Relaxed structures: InGaAl2O6

In InGaAl2O6, one Ga atom in 4 was replaced by Si, Zn or Sn. All runs used one cell of 40 atoms, in which the atoms and the lattice relaxed.

Si substituting for Ga in InGaAl2O6 (R3), 1 in 4, relaxed in PBE (VASP):
{"group": "R3", "cell": {"a": 10.123, "c": 13.516}, "sites": [["Al", "3a", 0, 0, 0.3572], ["Al", "3a", 0, 0, 0.8481], ["Al", "9b", 0.0003, 0.5009, 0.8476], ["Al", "9b", 0.1658, 0.8291, 0.6865], ["Ga", "9b", 0.167, 0.3346, 0.4764], ["In", "3a", 0, 0, 0.6307], ["In", "9b", 0.001, 0.5011, 0.6275], ["O", "9b", 0.0001, 0.1628, 0.0946], ["O", "9b", 0.0074, 0.3051, 0.5864], ["O", "9b", 0.0077, 0.8033, 0.5858], ["O", "9b", 0.0084, 0.6861, 0.0884], ["O", "9b", 0.0175, 0.166, 0.7572], ["O", "9b", 0.0243, 0.8753, 0.2465], ["O", "9b", 0.1747, 0.0193, 0.4218], ["O", "9b", 0.176, 0.1376, 0.9184], ["Si", "3a", 0, 0, 0.1534]]}

Zn substituting for Ga in InGaAl2O6 (R3), 1 in 4, spin-polarized, relaxed in PBE (VASP):
{"group": "R3", "cell": {"a": 10.154, "c": 13.496}, "sites": [["Al", "3a", 0, 0, 0.351], ["Al", "3a", 0, 0, 0.8486], ["Al", "9b", 0.0008, 0.4996, 0.3531], ["Al", "9b", 0.0008, 0.4998, 0.8479], ["Ga", "9b", 0.0003, 0.5005, 0.1423], ["In", "3a", 0, 0, 0.6307], ["In", "9b", 0.0004, 0.4995, 0.6314], ["O", "9b", 0.004, 0.6846, 0.0903], ["O", "9b", 0.0067, 0.1933, 0.0887], ["O", "9b", 0.0087, 0.8069, 0.5855], ["O", "9b", 0.0093, 0.3066, 0.585], ["O", "9b", 0.0117, 0.1601, 0.7561], ["O", "9b", 0.028, 0.8676, 0.255], ["O", "9b", 0.1698, 0.0172, 0.4231], ["O", "9b", 0.1756, 0.1405, 0.9193], ["Zn", "3a", 0, 0, 0.1368]]}

Sn substituting for Ga in InGaAl2O6 (R3), 1 in 4, relaxed in PBE (VASP):
{"group": "R3", "cell": {"a": 10.242, "c": 13.515}, "sites": [["Al", "3a", 0, 0, 0.3555], ["Al", "3a", 0, 0, 0.85], ["Al", "9b", 0.0054, 0.5031, 0.3517], ["Al", "9b", 0.1695, 0.3404, 0.1825], ["Ga", "9b", 0.1671, 0.3344, 0.4753], ["In", "3a", 0, 0, 0.6321], ["In", "9b", 0.1665, 0.3353, 0.9633], ["O", "9b", 0.0049, 0.6851, 0.0902], ["O", "9b", 0.0054, 0.202, 0.0887], ["O", "9b", 0.0096, 0.8084, 0.5862], ["O", "9b", 0.0105, 0.3061, 0.5851], ["O", "9b", 0.0116, 0.1588, 0.7569], ["O", "9b", 0.0295, 0.8684, 0.2524], ["O", "9b", 0.1683, 0.0167, 0.4235], ["O", "9b", 0.1753, 0.1411, 0.921], ["Sn", "3a", 0, 0, 0.1326]]}
